Relaxed structures: ZrO2

Biaxial strain was applied to ZrO2 in the (001) plane. Positive strain is tensile. The atoms and the rest of the lattice relaxed, so that the only stress is the imposed one.

ZrO2 (P42/nmc), -0.8% biaxial strain in the (001) plane, relaxed in PBEsol (VASP):
{"group": "P4_2/nmc", "origin": 2, "cell": {"a": 3.558, "c": 5.195}, "sites": [["O", "4d", 0.25, 0.25, 0.0466], ["Zr", "2b", 0.25, 0.75, 0.75]]}

ZrO2 (P42/nmc), -1.6% biaxial strain in the (001) plane, relaxed in PBEsol (VASP):
{"group": "P4_2/nmc", "origin": 2, "cell": {"a": 3.529, "c": 5.215}, "sites": [["O", "4d", 0.25, 0.25, 0.0457], ["Zr", "2b", 0.25, 0.75, 0.75]]}

ZrO2 (P42/nmc), -2.4% biaxial strain in the (001) plane, other dimensions held, relaxed in PBEsol (VASP):
{"group": "P4_2/nmc", "origin": 2, "cell": {"a": 3.501, "c": 5.176}, "sites": [["O", "4d", 0.25, 0.25, 0.041], ["Zr", "2b", 0.25, 0.75, 0.75]]}
